Relaxed structures: CaCu3PdZn2

Biaxial strain was applied to CaCu3PdZn2 in the (001) plane. Positive strain is tensile. Indices refer to the conventional cell of the ordered crystal (Fmm2). On the tetragonal axes of the simpler crystal in which Pd and Cu aren't told apart, (001) is of the type {110}. The atoms and the rest of the lattice relaxed, so that the only stress is the imposed one.

CaCu3PdZn2 (Fmm2), -1.6% biaxial strain in the (001) plane, relaxed in r2SCAN (VASP):
{"group": "Fmm2", "cell": {"a": 4.923, "b": 9.13, "c": 9.266}, "sites": [["Ca", "4a", 0, 0, 0.0023], ["Cu", "4a", 0, 0, 0.3114], ["Cu", "8c", 0, 0.194, 0.4957], ["Pd", "4a", 0, 0, 0.6934], ["Zn", "8b", 0.25, 0.25, 0.2508]]}

CaCu3PdZn2 (Fmm2), -1.6% biaxial strain in the (001) plane, relaxed in PBEsol (VASP):
{"group": "Fmm2", "cell": {"a": 4.89, "b": 9.064, "c": 9.216}, "sites": [["Ca", "4a", 0, 0, 0.0024], ["Cu", "4a", 0, 0, 0.3107], ["Cu", "8c", 0, 0.1942, 0.4958], ["Pd", "4a", 0, 0, 0.6939], ["Zn", "8b", 0.25, 0.25, 0.2507]]}

CaCu3PdZn2 (Fmm2), -0.8% biaxial strain in the (001) plane, relaxed in r2SCAN (VASP):
{"group": "Fmm2", "cell": {"a": 4.963, "b": 9.204, "c": 9.197}, "sites": [["Ca", "4a", 0, 0, 0.9975], ["Cu", "4a", 0, 0, 0.6879], ["Cu", "8c", 0, 0.1946, 0.5043], ["Pd", "4a", 0, 0, 0.3067], ["Zn", "8b", 0.25, 0.25, 0.2496]]}

CaCu3PdZn2 (Fmm2), -0.8% biaxial strain in the (001) plane, relaxed in PBEsol (VASP):
{"group": "Fmm2", "cell": {"a": 4.93, "b": 9.137, "c": 9.145}, "sites": [["Ca", "4a", 0, 0, 0.0025], ["Cu", "4a", 0, 0, 0.3114], ["Cu", "8c", 0, 0.1948, 0.4959], ["Pd", "4a", 0, 0, 0.6938], ["Zn", "8b", 0.25, 0.25, 0.2503]]}

CaCu3PdZn2 (Fmm2), +0.8% biaxial strain in the (001) plane, relaxed in r2SCAN (VASP):
{"group": "Fmm2", "cell": {"a": 5.043, "b": 9.352, "c": 9.058}, "sites": [["Ca", "4a", 0, 0, 0.997], ["Cu", "4a", 0, 0, 0.6856], ["Cu", "8c", 0, 0.1957, 0.5045], ["Pd", "4a", 0, 0, 0.3074], ["Zn", "8b", 0.25, 0.25, 0.2506]]}

CaCu3PdZn2 (Fmm2), +0.8% biaxial strain in the (001) plane, relaxed in PBEsol (VASP):
{"group": "Fmm2", "cell": {"a": 5.009, "b": 9.285, "c": 9.008}, "sites": [["Ca", "4a", 0, 0, 0.997], ["Cu", "4a", 0, 0, 0.6864], ["Cu", "8c", 0, 0.1961, 0.5042], ["Pd", "4a", 0, 0, 0.3069], ["Zn", "8b", 0.25, 0.25, 0.2506]]}

CaCu3PdZn2 (Fmm2), +1.6% biaxial strain in the (001) plane, relaxed in r2SCAN (VASP):
{"group": "Fmm2", "cell": {"a": 5.083, "b": 9.427, "c": 8.991}, "sites": [["Ca", "4a", 0, 0, 0.9969], ["Cu", "4a", 0, 0, 0.6843], ["Cu", "8c", 0, 0.1963, 0.5044], ["Pd", "4a", 0, 0, 0.3082], ["Zn", "8b", 0.25, 0.25, 0.2508]]}

CaCu3PdZn2 (Fmm2), +1.6% biaxial strain in the (001) plane, relaxed in PBEsol (VASP):
{"group": "Fmm2", "cell": {"a": 5.049, "b": 9.358, "c": 8.941}, "sites": [["Ca", "4a", 0, 0, 0.9968], ["Cu", "4a", 0, 0, 0.6849], ["Cu", "8c", 0, 0.1967, 0.5043], ["Pd", "4a", 0, 0, 0.3077], ["Zn", "8b", 0.25, 0.25, 0.251]]}

CaCu3PdZn2 (Fmm2), +1.6% biaxial strain in the (001) plane, other dimensions held, relaxed in r2SCAN (VASP):
{"group": "Fmm2", "cell": {"a": 5.083, "b": 9.427, "c": 9.129}, "sites": [["Ca", "4a", 0, 0, 0.9972], ["Cu", "4a", 0, 0, 0.6857], ["Cu", "8c", 0, 0.1948, 0.5044], ["Pd", "4a", 0, 0, 0.3074], ["Zn", "8b", 0.25, 0.25, 0.2504]]}

CaCu3PdZn2 (Fmm2), +1.6% biaxial strain in the (001) plane, other dimensions held, relaxed in PBEsol (VASP):
{"group": "Fmm2", "cell": {"a": 5.049, "b": 9.358, "c": 9.077}, "sites": [["Ca", "4a", 0, 0, 0.9973], ["Cu", "4a", 0, 0, 0.6864], ["Cu", "8c", 0, 0.1952, 0.5041], ["Pd", "4a", 0, 0, 0.307], ["Zn", "8b", 0.25, 0.25, 0.2505]]}
